Relaxed structures: Mg5RhAg

In Mg5RhAg, every Ag atom was replaced by Cu or Zn. Each began in the structure of Mg5RhAg, and the atoms and the lattice relaxed within its symmetry.

Mg5RhAg (P4/mmm), relaxed in PBEsol (our DFT code):
{"group": "P4/mmm", "cell": {"a": 4.539, "c": 6.602}, "sites": [["Ag", "1c", 0.5, 0.5, 0], ["Mg", "1a", 0, 0, 0], ["Mg", "4i", 0, 0.5, 0.2864], ["Rh", "1b", 0, 0, 0.5]]}

Mg5RhAg (P4/mmm), relaxed in LDA (GPAW):
{"group": "P4/mmm", "cell": {"a": 4.473, "c": 6.518}, "sites": [["Ag", "1c", 0.5, 0.5, 0], ["Mg", "1a", 0, 0, 0], ["Mg", "4i", 0, 0.5, 0.2856], ["Rh", "1b", 0, 0, 0.5]]}

Mg5RhAg (P4/mmm), relaxed in r2SCAN+SOC (our DFT code):
{"group": "P4/mmm", "cell": {"a": 4.565, "c": 6.594}, "sites": [["Ag", "1c", 0.5, 0.5, 0], ["Mg", "1a", 0, 0, 0], ["Mg", "4i", 0, 0.5, 0.2859], ["Rh", "1b", 0, 0, 0.5]]}

Mg5RhAg (P4/mmm), relaxed in TM (VASP):
{"group": "P4/mmm", "cell": {"a": 4.543, "c": 6.559}, "sites": [["Ag", "1c", 0.5, 0.5, 0], ["Mg", "1a", 0, 0, 0], ["Mg", "4i", 0, 0.5, 0.2852], ["Rh", "1b", 0, 0, 0.5]]}

Mg5RhAg (P4/mmm), relaxed in HSE12s (our DFT code):
{"group": "P4/mmm", "cell": {"a": 4.599, "c": 6.565}, "sites": [["Ag", "1c", 0.5, 0.5, 0], ["Mg", "1a", 0, 0, 0], ["Mg", "4i", 0, 0.5, 0.2877], ["Rh", "1b", 0, 0, 0.5]]}

Mg5RhAg (P4/mmm), relaxed in HSE06 (our DFT code):
{"group": "P4/mmm", "cell": {"a": 4.605, "c": 6.546}, "sites": [["Ag", "1c", 0.5, 0.5, 0], ["Mg", "1a", 0, 0, 0], ["Mg", "4i", 0, 0.5, 0.2869], ["Rh", "1b", 0, 0, 0.5]]}

Mg5RhAg (P4/mmm), relaxed in AM05 (SIESTA):
{"group": "P4/mmm", "cell": {"a": 4.562, "c": 6.629}, "sites": [["Ag", "1c", 0.5, 0.5, 0], ["Mg", "1a", 0, 0, 0], ["Mg", "4i", 0, 0.5, 0.2856], ["Rh", "1b", 0, 0, 0.5]]}

Mg5RhCu (P4/mmm), unstable to distortion according to a learned potential, relaxed in PBEsol (our DFT code):
{"group": "P4/mmm", "cell": {"a": 4.515, "c": 6.433}, "sites": [["Cu", "1c", 0.5, 0.5, 0], ["Mg", "1a", 0, 0, 0], ["Mg", "4i", 0, 0.5, 0.2801], ["Rh", "1b", 0, 0, 0.5]]}

Mg5RhCu (P4/mmm), unstable to distortion according to a learned potential, relaxed in LDA (GPAW):
{"group": "P4/mmm", "cell": {"a": 4.459, "c": 6.329}, "sites": [["Cu", "1c", 0.5, 0.5, 0], ["Mg", "1a", 0, 0, 0], ["Mg", "4i", 0, 0.5, 0.2789], ["Rh", "1b", 0, 0, 0.5]]}

Mg5RhCu (P4/mmm), unstable to distortion according to a learned potential, relaxed in r2SCAN+SOC (our DFT code):
{"group": "P4/mmm", "cell": {"a": 4.533, "c": 6.436}, "sites": [["Cu", "1c", 0.5, 0.5, 0], ["Mg", "1a", 0, 0, 0], ["Mg", "4i", 0, 0.5, 0.2794], ["Rh", "1b", 0, 0, 0.5]]}

Mg5RhCu (P4/mmm), unstable to distortion according to a learned potential, relaxed in TM (VASP):
{"group": "P4/mmm", "cell": {"a": 4.508, "c": 6.398}, "sites": [["Cu", "1c", 0.5, 0.5, 0], ["Mg", "1a", 0, 0, 0], ["Mg", "4i", 0, 0.5, 0.2785], ["Rh", "1b", 0, 0, 0.5]]}

Mg5RhCu (P4/mmm), unstable to distortion according to a learned potential, relaxed in HSE06 (our DFT code):
{"group": "P4/mmm", "cell": {"a": 4.577, "c": 6.398}, "sites": [["Cu", "1c", 0.5, 0.5, 0], ["Mg", "1a", 0, 0, 0], ["Mg", "4i", 0, 0.5, 0.281], ["Rh", "1b", 0, 0, 0.5]]}

Mg5RhCu (P4/mmm), unstable to distortion according to a learned potential, relaxed in AM05 (SIESTA):
{"group": "P4/mmm", "cell": {"a": 4.527, "c": 6.467}, "sites": [["Cu", "1c", 0.5, 0.5, 0], ["Mg", "1a", 0, 0, 0], ["Mg", "4i", 0, 0.5, 0.2792], ["Rh", "1b", 0, 0, 0.5]]}

Mg5RhZn (P4/mmm), unstable to distortion according to a learned potential, relaxed in PBEsol (our DFT code):
{"group": "P4/mmm", "cell": {"a": 4.522, "c": 6.639}, "sites": [["Mg", "1a", 0, 0, 0], ["Mg", "4i", 0, 0.5, 0.2873], ["Rh", "1b", 0, 0, 0.5], ["Zn", "1c", 0.5, 0.5, 0]]}

Mg5RhZn (P4/mmm), unstable to distortion according to a learned potential, relaxed in LDA (GPAW):
{"group": "P4/mmm", "cell": {"a": 4.46, "c": 6.542}, "sites": [["Mg", "1a", 0, 0, 0], ["Mg", "4i", 0, 0.5, 0.2863], ["Rh", "1b", 0, 0, 0.5], ["Zn", "1c", 0.5, 0.5, 0]]}

Mg5RhZn (P4/mmm), unstable to distortion according to a learned potential, relaxed in r2SCAN+SOC (our DFT code):
{"group": "P4/mmm", "cell": {"a": 4.536, "c": 6.638}, "sites": [["Mg", "1a", 0, 0, 0], ["Mg", "4i", 0, 0.5, 0.2864], ["Rh", "1b", 0, 0, 0.5], ["Zn", "1c", 0.5, 0.5, 0]]}

Mg5RhZn (P4/mmm), unstable to distortion according to a learned potential, relaxed in TM (VASP):
{"group": "P4/mmm", "cell": {"a": 4.508, "c": 6.6}, "sites": [["Mg", "1a", 0, 0, 0], ["Mg", "4i", 0, 0.5, 0.2852], ["Rh", "1b", 0, 0, 0.5], ["Zn", "1c", 0.5, 0.5, 0]]}

Mg5RhZn (P4/mmm), unstable to distortion according to a learned potential, relaxed in HSE12s (our DFT code):
{"group": "P4/mmm", "cell": {"a": 4.511, "c": 6.819}, "sites": [["Mg", "1a", 0, 0, 0], ["Mg", "4i", 0, 0.5, 0.292], ["Rh", "1b", 0, 0, 0.5], ["Zn", "1c", 0.5, 0.5, 0]]}

Mg5RhZn (P4/mmm), unstable to distortion according to a learned potential, relaxed in HSE06 (our DFT code):
{"group": "P4/mmm", "cell": {"a": 4.528, "c": 6.754}, "sites": [["Mg", "1a", 0, 0, 0], ["Mg", "4i", 0, 0.5, 0.2901], ["Rh", "1b", 0, 0, 0.5], ["Zn", "1c", 0.5, 0.5, 0]]}

Mg5RhZn (P4/mmm), unstable to distortion according to a learned potential, relaxed in AM05 (SIESTA):
{"group": "P4/mmm", "cell": {"a": 4.532, "c": 6.682}, "sites": [["Mg", "1a", 0, 0, 0], ["Mg", "4i", 0, 0.5, 0.2861], ["Rh", "1b", 0, 0, 0.5], ["Zn", "1c", 0.5, 0.5, 0]]}

Mg5RhCu (P4/mmm), held on the lattice of Mg5RhAg, relaxed in r2SCAN (our DFT code):
{"group": "P4/mmm", "cell": {"a": 4.567, "c": 6.591}, "sites": [["Cu", "1c", 0.5, 0.5, 0], ["Mg", "1a", 0, 0, 0], ["Mg", "4i", 0, 0.5, 0.2819], ["Rh", "1b", 0, 0, 0.5]]}

Mg5RhCu (P4/mmm), held on the lattice of Mg5RhAg, relaxed in PBEsol (our DFT code):
{"group": "P4/mmm", "cell": {"a": 4.539, "c": 6.602}, "sites": [["Cu", "1c", 0.5, 0.5, 0], ["Mg", "1a", 0, 0, 0], ["Mg", "4i", 0, 0.5, 0.2828], ["Rh", "1b", 0, 0, 0.5]]}

Mg5RhCu (P4/mmm), held on the lattice of Mg5RhAg, relaxed in LDA (GPAW):
{"group": "P4/mmm", "cell": {"a": 4.473, "c": 6.517}, "sites": [["Cu", "1c", 0.5, 0.5, 0], ["Mg", "1a", 0, 0, 0], ["Mg", "4i", 0, 0.5, 0.282], ["Rh", "1b", 0, 0, 0.5]]}

Mg5RhCu (P4/mmm), held on the lattice of Mg5RhAg, relaxed in r2SCAN+SOC (our DFT code):
{"group": "P4/mmm", "cell": {"a": 4.565, "c": 6.594}, "sites": [["Cu", "1c", 0.5, 0.5, 0], ["Mg", "1a", 0, 0, 0], ["Mg", "4i", 0, 0.5, 0.2819], ["Rh", "1b", 0, 0, 0.5]]}

Mg5RhCu (P4/mmm), held on the lattice of Mg5RhAg, relaxed in TM (VASP):
{"group": "P4/mmm", "cell": {"a": 4.543, "c": 6.559}, "sites": [["Cu", "1c", 0.5, 0.5, 0], ["Mg", "1a", 0, 0, 0], ["Mg", "4i", 0, 0.5, 0.2809], ["Rh", "1b", 0, 0, 0.5]]}

Mg5RhCu (P4/mmm), held on the lattice of Mg5RhAg, relaxed in HSE06 (our DFT code):
{"group": "P4/mmm", "cell": {"a": 4.606, "c": 6.544}, "sites": [["Cu", "1c", 0.5, 0.5, 0], ["Mg", "1a", 0, 0, 0], ["Mg", "4i", 0, 0.5, 0.2835], ["Rh", "1b", 0, 0, 0.5]]}

Mg5RhCu (P4/mmm), held on the lattice of Mg5RhAg, relaxed in AM05 (SIESTA):
{"group": "P4/mmm", "cell": {"a": 4.562, "c": 6.63}, "sites": [["Cu", "1c", 0.5, 0.5, 0], ["Mg", "1a", 0, 0, 0], ["Mg", "4i", 0, 0.5, 0.2818], ["Rh", "1b", 0, 0, 0.5]]}
